Relaxed structures: ZrTiS2Se2

In ZrTiS2Se2, one S atom in 8 (next to 1 Ti and 2 Zr) was replaced by Cl or As. All runs used one cell of 24 atoms, in which the atoms and the lattice relaxed.

ZrTiS2Se2 (Pm), relaxed in r2SCAN+D3(BJ) (VASP):
{"group": "Pm", "cell": {"a": 5.93, "b": 3.606, "c": 6.249, "beta": 90.1}, "sites": [["S", "1a", 0.2483, 0, 0.3182], ["S", "1b", 0.2368, 0.5, 0.8489], ["Se", "1a", 0.7414, 0, 0.6764], ["Se", "1b", 0.746, 0.5, 0.1572], ["Ti", "1a", 0.0084, 0, 0.9991], ["Zr", "1b", 0.0191, 0.5, 0.5001]]}

ZrTiS2Se2 (Pm), relaxed in PBE+D3(BJ) (VASP):
{"group": "Pm", "cell": {"a": 5.798, "b": 3.557, "c": 6.166, "beta": 90.11}, "sites": [["S", "1a", 0.2589, 0, 0.3181], ["S", "1b", 0.2467, 0.5, 0.849], ["Se", "1a", 0.7296, 0, 0.6765], ["Se", "1b", 0.7351, 0.5, 0.1568], ["Ti", "1a", 0.0106, 0, 0.9995], ["Zr", "1b", 0.019, 0.5, 0.5]]}

Cl substituting for S (next to 1 Ti and 2 Zr) in ZrTiS2Se2 (Pm), 1 in 8, relaxed in r2SCAN+D3(BJ) (VASP):
24
Lattice="-5.9627 0 6.2429 5.9691 0 6.249 -5.9659 7.1959 -0.0031" pbc="T T T"
S -4.55 5.383 0.951
Se -1.548 0 2.022
Se -1.553 3.63 2.018
Zr 0.041 1.87 3.035
Zr -5.925 5.325 3.032
Cl 1.51 0 4.2
S -4.466 3.636 4.242
Se -1.49 1.778 5.259
Se -7.456 5.417 5.256
Se -1.49 5.396 5.259
Ti -5.9 0 6.243
Ti 0.056 3.55 6.221
Ti -5.91 3.646 6.218
Ti -0.038 0 6.409
S -4.547 1.813 7.197
S 1.412 1.762 7.193
S -4.553 5.434 7.19
Se -1.556 0 8.32
Se -1.55 3.566 8.264
Zr 0.157 1.8 9.413
Zr -5.809 5.396 9.41
S 1.533 0 10.524
S -4.463 3.56 10.488
Se -1.487 1.8 11.505

Cl substituting for S (next to 1 Ti and 2 Zr) in ZrTiS2Se2 (Pm), 1 in 8, relaxed in PBE+D3(BJ) (VASP):
24
Lattice="-5.8343 0 6.1646 5.8465 0 6.1764 -5.8404 7.1076 -0.0059" pbc="T T T"
S -4.399 5.317 0.934
Se -1.578 0 1.994
Se -1.579 3.586 1.991
Zr 0.044 1.843 3.001
Zr -5.796 5.265 2.995
Cl 1.524 0 4.159
S -4.314 3.591 4.19
Se -1.518 1.759 5.197
Se -7.358 5.348 5.191
Se -1.514 5.326 5.198
Ti 0.068 3.502 6.149
Ti -5.772 3.605 6.143
Ti -5.763 0 6.164
Ti -0.026 0 6.322
S 1.443 1.741 7.104
S -4.393 1.791 7.104
S -4.398 5.367 7.098
Se -1.577 0 8.213
Se -1.573 3.521 8.162
Zr 0.158 1.778 9.301
Zr -5.682 5.329 9.295
S 1.561 0 10.4
S -4.308 3.517 10.36
Se -1.508 1.782 11.368

As substituting for S (next to 1 Ti and 2 Zr) in ZrTiS2Se2 (Pm), 1 in 8, relaxed in r2SCAN+D3(BJ) (VASP):
24
Lattice="-5.8468 0 6.2441 5.8742 0 6.2703 -5.8605 7.2168 -0.0131" pbc="T T T"
S -4.464 5.418 0.924
Se -1.538 0 2.02
Se -1.545 3.616 2.019
Zr 0.093 1.812 3.127
Zr -5.767 5.405 3.114
As 1.657 0 4.281
S -4.396 3.599 4.261
Se -1.485 1.798 5.281
Se -7.346 5.419 5.267
Se -1.506 5.421 5.276
Ti -5.797 0 6.246
Ti 0.092 0 6.232
Ti -5.793 3.598 6.25
Ti 0.068 3.619 6.263
S -4.45 1.798 7.181
S 1.416 1.83 7.211
S -4.445 5.387 7.198
Se -1.53 0 8.308
Se -1.531 3.6 8.276
Zr 0.121 1.801 9.373
Zr -5.739 5.416 9.36
S 1.485 0 10.521
S -4.382 3.618 10.519
Se -1.493 1.795 11.533

As substituting for S (next to 1 Ti and 2 Zr) in ZrTiS2Se2 (Pm), 1 in 8, relaxed in PBE+D3(BJ) (VASP):
24
Lattice="-5.732 0 6.1621 5.7478 0 6.1775 -5.7399 7.1166 -0.0077" pbc="T T T"
S -4.317 5.342 0.92
Se -1.574 0 1.987
Se -1.577 3.565 1.992
Zr 0.086 1.788 3.083
Zr -5.654 5.329 3.076
As 1.695 0 4.224
S -4.25 3.555 4.21
Se -1.525 1.776 5.208
Se -7.265 5.341 5.201
Se -1.541 5.353 5.195
Ti -5.672 0 6.166
Ti 0.08 0 6.151
Ti -5.674 3.549 6.169
Ti 0.066 3.568 6.177
S -4.309 1.775 7.089
S 1.434 1.8 7.102
S -4.306 5.316 7.095
Se -1.57 0 8.192
Se -1.57 3.552 8.162
Zr 0.119 1.777 9.243
Zr -5.62 5.339 9.236
S 1.508 0 10.377
S -4.242 3.561 10.38
Se -1.533 1.764 11.365
